Crystal record: RbAu4Al6 (P-6m2)

RbAu4Al6 was built from RbAu4In6 (P-6m2) by replacing In by Al.

How was it computed?
Structure relaxed by r2SCAN in the program VASP. Relaxed separately: the machine-learned potential PET-OMat-S.

Computing times, on virtual CPUs of a shared Intel Xeon server
Method | k-points | One run
r2SCAN (VASP) | 5×5×7 | 3.1 min on 1 CPU
PET-OMat-S | n/a | under 1 s on 1 CPU
One run is the wall time to compute the 11-atom cell from scratch, at fixed geometry with those k-points, plus any analysis of its bands, orbitals and charges, which differs between methods.

The density of states is a broadened average over interpolated bands, and can be 20% or more from the value at the Fermi level itself.

What does the calculation predict?
Method | Formation energy (eV/atom) | Volume per atom (Å³) | Bulk modulus (GPa) | Density of states within 0.4 eV of E_F (states/eV per atom)
r2SCAN | −0.374 | 18.65 | n/a | 0.28
PET-OMat-S | −0.364 | 19.20 | 81 | n/a

It has no band gap in r2SCAN, and the states at the Fermi level are mainly Au p, Au d and Al p.

What is known of its stability?
At 0 K, PET-OMat-S finds no imaginary vibration in a supercell of 22 atoms.

Where are the atoms?
The crystal is hexagonal (P-6m2). Its primitive cell in POSCAR format:
RbAu4Al6
1.0
7.5659 0 0
-3.7829 6.5523 0
0 0 4.1373
Rb Al Au
1 6 4
Direct
0 0 0
0.5338 0.4662 0
0.2029 0.7971 0.5
0.5338 0.0676 0
0.2029 0.4059 0.5
0.9324 0.4662 0
0.5941 0.7971 0.5
0.798 0.202 0.5
0.3333 0.6667 0
0.798 0.5961 0.5
0.4039 0.202 0.5